Relaxed structures: NpH2

In NpH2, one Np atom in 16 was replaced by Hf or Ta. All runs used one cell of 48 atoms, in which the atoms and the lattice relaxed.

Hf substituting for Np in NpH2 (Fm-3m), 1 in 16, spin-polarized, not the ground state, relaxed in PBEsol:
{"group": "Im-3m", "cell": {"a": 10.229}, "sites": [["H", "16f", 0.1154, 0.1154, 0.1154], ["H", "48k", 0.1239, 0.374, 0.374], ["Hf", "2a", 0, 0, 0], ["Np", "6b", 0, 0, 0.5], ["Np", "24h", 0, 0.2474, 0.2474]]}

Hf substituting for Np in NpH2 (Fm-3m), 1 in 16, spin-polarized, not the ground state, relaxed in LDA:
{"group": "Im-3m", "cell": {"a": 10.121}, "sites": [["H", "16f", 0.1154, 0.1154, 0.1154], ["H", "48k", 0.1236, 0.3739, 0.3739], ["Hf", "2a", 0, 0, 0], ["Np", "6b", 0, 0, 0.5], ["Np", "24h", 0, 0.2473, 0.2473]]}

Ta substituting for Np in NpH2 (Fm-3m), 1 in 16, spin-polarized, not the ground state, relaxed in PBEsol:
{"group": "Im-3m", "cell": {"a": 10.187}, "sites": [["H", "16f", 0.1104, 0.1104, 0.1104], ["H", "48k", 0.123, 0.3733, 0.3733], ["Np", "6b", 0, 0, 0.5], ["Np", "24h", 0, 0.246, 0.246], ["Ta", "2a", 0, 0, 0]]}

Ta substituting for Np in NpH2 (Fm-3m), 1 in 16, spin-polarized, not the ground state, relaxed in LDA:
{"group": "Im-3m", "cell": {"a": 10.086}, "sites": [["H", "16f", 0.1104, 0.1104, 0.1104], ["H", "48k", 0.1226, 0.373, 0.373], ["Np", "6b", 0, 0, 0.5], ["Np", "24h", 0, 0.2457, 0.2457], ["Ta", "2a", 0, 0, 0]]}
